Computed properties of Na2Sb2O3S3 (R3)

Na2Sb2O3S3 was derived from Na2Ta2O3S3 (R3; itself made from LiNbO3 by substitution) by replacing Ta by Sb.

The geometry is from PBE (420 eV cutoff) under symmetry constraints. Values from the machine-learned potential SevenNet-l3i5 and r2SCAN follow a separate relaxation.

Computing times, on virtual CPUs of a shared Intel Xeon (Granite Rapids) server
Method | k-points | One run
PBE | 7×7×7 | 2.2 min on 1 CPU
r2SCAN | 7×7×7 | 75 s on 1 CPU
HSE06 | 4×4×4 | 2 min on 4 CPUs
SevenNet-l3i5 | n/a | under 1 s on 1 CPU
One run is the wall time to compute the 10-atom cell from scratch, at fixed geometry with those k-points, plus any analysis of its bands, orbitals and charges, which differs between methods.

An atom moved by 0.9 Å as the cell relaxed, so its bonds may not be those that it was built with. The cell's proportions changed by 54% as it relaxed. A machine-learned potential finds that this structure, once disturbed, distorts and gains at least 145 meV per atom. The density of states is a broadened average over interpolated bands, and can be 20% or more from the value at the Fermi level itself. The formation energy's elemental references include the S8 molecule.

Formation energy (eV/atom): PBE gives −0.792, r2SCAN gives −0.883
Volume per atom (Å³): PBE gives 19.30, SevenNet-l3i5 gives 19.36, r2SCAN gives 18.70
Density of states at E_F (states/eV per atom): PBE gives 0.16, r2SCAN gives 0.13

It has no band gap in PBE, and the states at the Fermi level are mainly S p.

At 0 K, SevenNet-l3i5 finds it unstable, with imaginary vibration at the zone centre (down to 286i cm⁻¹).

The crystal is trigonal (R3). Its primitive cell in POSCAR format:
Na2Sb2O3S3
1.0
2.7564 1.5914 7.3339
-2.7564 1.5914 7.3339
0 -3.1828 7.3339
O Na S Sb
3 2 3 2
Direct
0.3609 0.1448 0.783
0.783 0.3609 0.1448
0.1448 0.783 0.3609
0.7294 0.7294 0.7294
0.1815 0.1815 0.1815
0.427 0.4961 0.9275
0.4961 0.9275 0.427
0.9275 0.427 0.4961
0.0353 0.0353 0.0353
0.471 0.471 0.471